Relaxed structures: W2Mo2Ge3Si5

A uniaxial stress strained W2Mo2Ge3Si5 along [010]. Positive strain is tensile. Indices refer to the conventional cell of the ordered crystal (Pm). The atoms and the rest of the lattice relaxed, so that the only stress is the imposed one.

W2Mo2Ge3Si5 (Pm), +1% uniaxial strain along [010], relaxed in PBEsol (GPAW):
{"group": "Pm", "cell": {"a": 4.585, "b": 4.63, "c": 7.934, "beta": 90.12}, "sites": [["Ge", "1a", 0.0034, 0, 0.3285], ["Ge", "1a", 0.9969, 0, 0.671], ["Ge", "1b", 0.7472, 0.5, 0.4183], ["Mo", "1a", 0.9996, 0, 0.9997], ["Mo", "1b", 0.745, 0.5, 0.754], ["Si", "1a", 0.4964, 0, 0.1636], ["Si", "1a", 0.5028, 0, 0.8358], ["Si", "1b", 0.2461, 0.5, 0.9184], ["Si", "1b", 0.2585, 0.5, 0.5857], ["Si", "1b", 0.753, 0.5, 0.078], ["W", "1a", 0.4952, 0, 0.5019], ["W", "1b", 0.2559, 0.5, 0.2452]]}

W2Mo2Ge3Si5 (Pm), +2% uniaxial strain along [010], relaxed in PBEsol (GPAW):
{"group": "Pm", "cell": {"a": 4.579, "b": 4.676, "c": 7.924, "beta": 90.09}, "sites": [["Ge", "1a", 0.0033, 0, 0.3285], ["Ge", "1a", 0.9969, 0, 0.671], ["Ge", "1b", 0.7472, 0.5, 0.4183], ["Mo", "1a", 0.9997, 0, 0.9997], ["Mo", "1b", 0.7453, 0.5, 0.754], ["Si", "1a", 0.4962, 0, 0.1636], ["Si", "1a", 0.5029, 0, 0.8358], ["Si", "1b", 0.2461, 0.5, 0.9183], ["Si", "1b", 0.2584, 0.5, 0.5856], ["Si", "1b", 0.7531, 0.5, 0.078], ["W", "1a", 0.4954, 0, 0.5018], ["W", "1b", 0.2555, 0.5, 0.2452]]}

W2Mo2Ge3Si5 (Pm), +3% uniaxial strain along [010], relaxed in PBEsol (GPAW):
{"group": "Pm", "cell": {"a": 4.573, "b": 4.722, "c": 7.916, "beta": 90.07}, "sites": [["Ge", "1a", 0.0032, 0, 0.3285], ["Ge", "1a", 0.997, 0, 0.671], ["Ge", "1b", 0.7472, 0.5, 0.4183], ["Mo", "1a", 0.9997, 0, 0.9997], ["Mo", "1b", 0.7456, 0.5, 0.754], ["Si", "1a", 0.4961, 0, 0.1637], ["Si", "1a", 0.503, 0, 0.8358], ["Si", "1b", 0.2461, 0.5, 0.9183], ["Si", "1b", 0.2583, 0.5, 0.5856], ["Si", "1b", 0.7531, 0.5, 0.0781], ["W", "1a", 0.4957, 0, 0.5018], ["W", "1b", 0.2551, 0.5, 0.2453]]}

W2Mo2Ge3Si5 (Pm), +3% uniaxial strain along [010], other dimensions held, relaxed in PBEsol (GPAW):
{"group": "Pm", "cell": {"a": 4.592, "b": 4.722, "c": 7.944, "beta": 90.14}, "sites": [["Ge", "1a", 0.0035, 0, 0.3284], ["Ge", "1a", 0.9968, 0, 0.6711], ["Ge", "1b", 0.7469, 0.5, 0.4183], ["Mo", "1a", 0.9996, 0, 0.9997], ["Mo", "1b", 0.7454, 0.5, 0.7541], ["Si", "1a", 0.4958, 0, 0.1637], ["Si", "1a", 0.5032, 0, 0.8358], ["Si", "1b", 0.2459, 0.5, 0.9184], ["Si", "1b", 0.2588, 0.5, 0.5855], ["Si", "1b", 0.7534, 0.5, 0.078], ["W", "1a", 0.4955, 0, 0.5018], ["W", "1b", 0.2553, 0.5, 0.2452]]}
